Relaxed structures: Ag3BiSe4

In Ag3BiSe4, every Ag atom was replaced by Na, Cu or Au. Each began in the structure of Ag3BiSe4, and the atoms and the lattice relaxed within its symmetry.

Ag3BiSe4 (C2/m), relaxed in AM05 (VASP):
{"group": "C2/m", "cell": {"a": 10.912, "b": 7.933, "c": 4.157, "beta": 90.59}, "sites": [["Ag", "2a", 0, 0, 0], ["Ag", "4f", 0.25, 0.25, 0.5], ["Bi", "2b", 0, 0.5, 0], ["Se", "4h", 0, 0.2394, 0.5], ["Se", "4i", 0.2382, 0, 0.8846]]}

Ag3BiSe4 (C2/m), relaxed in OFR2 (VASP):
{"group": "C2/m", "cell": {"a": 10.971, "b": 7.934, "c": 4.127, "beta": 90.45}, "sites": [["Ag", "2a", 0, 0, 0], ["Ag", "4f", 0.25, 0.25, 0.5], ["Bi", "2b", 0, 0.5, 0], ["Se", "4h", 0, 0.24, 0.5], ["Se", "4i", 0.2399, 0, 0.8975]]}

Ag3BiSe4 (C2/m), relaxed in HSE06 (our DFT code):
{"group": "C2/m", "cell": {"a": 10.952, "b": 8.133, "c": 4.234, "beta": 91.45}, "sites": [["Ag", "2a", 0, 0, 0], ["Ag", "4f", 0.25, 0.25, 0.5], ["Bi", "2b", 0, 0.5, 0], ["Se", "4h", 0, 0.2486, 0.5], ["Se", "4i", 0.2393, 0, 0.8674]]}

Ag3BiSe4 (C2/m), relaxed in HISS (our DFT code):
{"group": "C2/m", "cell": {"a": 10.924, "b": 8.141, "c": 4.223, "beta": 91.58}, "sites": [["Ag", "2a", 0, 0, 0], ["Ag", "4f", 0.25, 0.25, 0.5], ["Bi", "2b", 0, 0.5, 0], ["Se", "4h", 0, 0.2506, 0.5], ["Se", "4i", 0.24, 0, 0.8659]]}

Na3BiSe4 (Cmmm), unstable to distortion according to a learned potential, relaxed in r2SCAN (our DFT code) (doubtful: it relaxed to a cell whose proportions differ from the given one's by over 8%):
{"group": "Cmmm", "cell": {"a": 9.052, "b": 11.856, "c": 3.836}, "sites": [["Bi", "2b", 0, 0.5, 0], ["Na", "2a", 0, 0, 0], ["Na", "4f", 0.25, 0.25, 0.5], ["Se", "4h", 0.2326, 0.5, 0.5], ["Se", "4i", 0, 0.2571, 0]]}

Na3BiSe4 (Cmmm), unstable to distortion according to a learned potential, relaxed in HSE06 (our DFT code):
{"group": "Cmmm", "cell": {"a": 9.546, "b": 11.914, "c": 3.607}, "sites": [["Bi", "2b", 0, 0.5, 0], ["Na", "2a", 0, 0, 0], ["Na", "4f", 0.25, 0.25, 0.5], ["Se", "4h", 0.2312, 0.5, 0.5], ["Se", "4i", 0, 0.2533, 0]]}

Na3BiSe4 (Cmmm), unstable to distortion according to a learned potential, relaxed in HISS (our DFT code):
{"group": "Cmmm", "cell": {"a": 9.538, "b": 11.886, "c": 3.594}, "sites": [["Bi", "2b", 0, 0.5, 0], ["Na", "2a", 0, 0, 0], ["Na", "4f", 0.25, 0.25, 0.5], ["Se", "4h", 0.2299, 0.5, 0.5], ["Se", "4i", 0, 0.2536, 0]]}

Cu3BiSe4 (C2/m), unstable to distortion according to a learned potential, relaxed in HSE06 (our DFT code):
{"group": "C2/m", "cell": {"a": 10.328, "b": 7.762, "c": 4.151, "beta": 92.43}, "sites": [["Bi", "2b", 0, 0.5, 0], ["Cu", "2a", 0, 0, 0], ["Cu", "4f", 0.25, 0.25, 0.5], ["Se", "4h", 0, 0.2355, 0.5], ["Se", "4i", 0.23, 0, 0.1647]]}

Cu3BiSe4 (C2/m), unstable to distortion according to a learned potential, relaxed in HISS (our DFT code):
{"group": "C2/m", "cell": {"a": 10.28, "b": 7.768, "c": 4.153, "beta": 92.1}, "sites": [["Bi", "2b", 0, 0.5, 0], ["Cu", "2a", 0, 0, 0], ["Cu", "4f", 0.25, 0.25, 0.5], ["Se", "4h", 0, 0.2384, 0.5], ["Se", "4i", 0.2301, 0, 0.1682]]}

Au3BiSe4 (C2/m), unstable to distortion according to a learned potential, relaxed in PBEsol (our DFT code):
{"group": "C2/m", "cell": {"a": 10.837, "b": 7.84, "c": 4.241, "beta": 91.16}, "sites": [["Au", "2a", 0, 0, 0], ["Au", "4f", 0.25, 0.25, 0.5], ["Bi", "2b", 0, 0.5, 0], ["Se", "4h", 0, 0.2388, 0.5], ["Se", "4i", 0.2336, 0, 0.139]]}

Au3BiSe4 (C2/m), unstable to distortion according to a learned potential, relaxed in AM05 (VASP):
{"group": "C2/m", "cell": {"a": 10.794, "b": 7.884, "c": 4.278, "beta": 91.43}, "sites": [["Au", "2a", 0, 0, 0], ["Au", "4f", 0.25, 0.25, 0.5], ["Bi", "2b", 0, 0.5, 0], ["Se", "4h", 0, 0.2411, 0.5], ["Se", "4i", 0.2325, 0, 0.1478]]}

Au3BiSe4 (C2/m), unstable to distortion according to a learned potential, relaxed in OFR2 (VASP):
{"group": "C2/m", "cell": {"a": 10.824, "b": 7.903, "c": 4.269, "beta": 91.17}, "sites": [["Au", "2a", 0, 0, 0], ["Au", "4f", 0.25, 0.25, 0.5], ["Bi", "2b", 0, 0.5, 0], ["Se", "4h", 0, 0.2431, 0.5], ["Se", "4i", 0.2335, 0, 0.1442]]}

Au3BiSe4 (C2/m), unstable to distortion according to a learned potential, relaxed in HSE06 (our DFT code):
{"group": "C2/m", "cell": {"a": 10.675, "b": 8.147, "c": 4.399, "beta": 91.02}, "sites": [["Au", "2a", 0, 0, 0], ["Au", "4f", 0.25, 0.25, 0.5], ["Bi", "2b", 0, 0.5, 0], ["Se", "4h", 0, 0.2565, 0.5], ["Se", "4i", 0.2299, 0, 0.1732]]}

Au3BiSe4 (C2/m), unstable to distortion according to a learned potential, relaxed in HISS (our DFT code):
{"group": "C2/m", "cell": {"a": 10.613, "b": 8.169, "c": 4.393, "beta": 90.86}, "sites": [["Au", "2a", 0, 0, 0], ["Au", "4f", 0.25, 0.25, 0.5], ["Bi", "2b", 0, 0.5, 0], ["Se", "4h", 0, 0.2596, 0.5], ["Se", "4i", 0.2295, 0, 0.1771]]}

Au3BiSe4 (C2/m), held on the lattice of Ag3BiSe4, relaxed in PBEsol (our DFT code):
{"group": "C2/m", "cell": {"a": 10.946, "b": 7.879, "c": 4.119, "beta": 90.49}, "sites": [["Au", "2a", 0, 0, 0], ["Au", "4f", 0.25, 0.25, 0.5], ["Bi", "2b", 0, 0.5, 0], ["Se", "4h", 0, 0.2361, 0.5], ["Se", "4i", 0.2354, 0, 0.8691]]}

Au3BiSe4 (C2/m), held on the lattice of Ag3BiSe4, relaxed in r2SCAN (our DFT code):
{"group": "C2/m", "cell": {"a": 11.035, "b": 8.063, "c": 4.184, "beta": 90.56}, "sites": [["Au", "2a", 0, 0, 0], ["Au", "4f", 0.25, 0.25, 0.5], ["Bi", "2b", 0, 0.5, 0], ["Se", "4h", 0, 0.2428, 0.5], ["Se", "4i", 0.2351, 0, 0.853]]}

Au3BiSe4 (C2/m), held on the lattice of Ag3BiSe4, relaxed in HSE06 (our DFT code):
{"group": "C2/m", "cell": {"a": 10.949, "b": 8.133, "c": 4.236, "beta": 91.42}, "sites": [["Au", "2a", 0, 0, 0], ["Au", "4f", 0.25, 0.25, 0.5], ["Bi", "2b", 0, 0.5, 0], ["Se", "4h", 0, 0.2485, 0.5], ["Se", "4i", 0.2333, 0, 0.8383]]}

Au3BiSe4 (C2/m), held on the lattice of Ag3BiSe4, relaxed in HISS (our DFT code):
{"group": "C2/m", "cell": {"a": 10.923, "b": 8.141, "c": 4.225, "beta": 91.56}, "sites": [["Au", "2a", 0, 0, 0], ["Au", "4f", 0.25, 0.25, 0.5], ["Bi", "2b", 0, 0.5, 0], ["Se", "4h", 0, 0.2508, 0.5], ["Se", "4i", 0.2334, 0, 0.8357]]}
